Relaxed structures: La2FeAlO6

Hydrostatic pressure was applied to La2FeAlO6. The atoms and the lattice relaxed at each pressure.

La2FeAlO6 (Fm-3m), spin-polarized, unstable to distortion according to a learned potential, relaxed in PBEsol (Quantum ESPRESSO) (doubtful):
{"group": "Fm-3m", "cell": {"a": 7.676}, "sites": [["Al", "4b", 0, 0, 0.5], ["Fe", "4a", 0, 0, 0], ["La", "8c", 0.25, 0.25, 0.25], ["O", "24e", 0, 0, 0.2562]]}

La2FeAlO6 (Fm-3m), spin-polarized, unstable to distortion according to a learned potential, relaxed in PBE+U (VASP):
{"group": "Fm-3m", "cell": {"a": 7.745}, "sites": [["Al", "4b", 0, 0, 0.5], ["Fe", "4a", 0, 0, 0], ["La", "8c", 0.25, 0.25, 0.25], ["O", "24e", 0, 0, 0.256]]}

La2FeAlO6 (Fm-3m), at 3 GPa, spin-polarized, relaxed in PBEsol (Quantum ESPRESSO) (doubtful):
{"group": "Fm-3m", "cell": {"a": 7.585}, "sites": [["Al", "4b", 0, 0, 0.5], ["Fe", "4a", 0, 0, 0], ["La", "8c", 0.25, 0.25, 0.25], ["O", "24e", 0, 0, 0.2541]]}

La2FeAlO6 (Fm-3m), at 3 GPa, spin-polarized, relaxed in PBE+U (VASP) (doubtful):
{"group": "Fm-3m", "cell": {"a": 7.704}, "sites": [["Al", "4b", 0, 0, 0.5], ["Fe", "4a", 0, 0, 0], ["La", "8c", 0.25, 0.25, 0.25], ["O", "24e", 0, 0, 0.256]]}

La2FeAlO6 (Fm-3m), at 6 GPa, spin-polarized, relaxed in PBEsol (Quantum ESPRESSO) (doubtful):
{"group": "Fm-3m", "cell": {"a": 7.555}, "sites": [["Al", "4b", 0, 0, 0.5], ["Fe", "4a", 0, 0, 0], ["La", "8c", 0.25, 0.25, 0.25], ["O", "24e", 0, 0, 0.2543]]}

La2FeAlO6 (Fm-3m), at 6 GPa, spin-polarized, relaxed in PBE+U (VASP) (doubtful):
{"group": "Fm-3m", "cell": {"a": 7.666}, "sites": [["Al", "4b", 0, 0, 0.5], ["Fe", "4a", 0, 0, 0], ["La", "8c", 0.25, 0.25, 0.25], ["O", "24e", 0, 0, 0.256]]}

La2FeAlO6 (Fm-3m), at 12 GPa, spin-polarized, relaxed in PBEsol (Quantum ESPRESSO) (doubtful):
{"group": "Fm-3m", "cell": {"a": 7.418}, "sites": [["Al", "4b", 0, 0, 0.5], ["Fe", "4a", 0, 0, 0], ["La", "8c", 0.25, 0.25, 0.25], ["O", "24e", 0, 0, 0.2514]]}

La2FeAlO6 (Fm-3m), at 12 GPa, spin-polarized, relaxed in PBE+U (VASP) (doubtful):
{"group": "Fm-3m", "cell": {"a": 7.596}, "sites": [["Al", "4b", 0, 0, 0.5], ["Fe", "4a", 0, 0, 0], ["La", "8c", 0.25, 0.25, 0.25], ["O", "24e", 0, 0, 0.256]]}
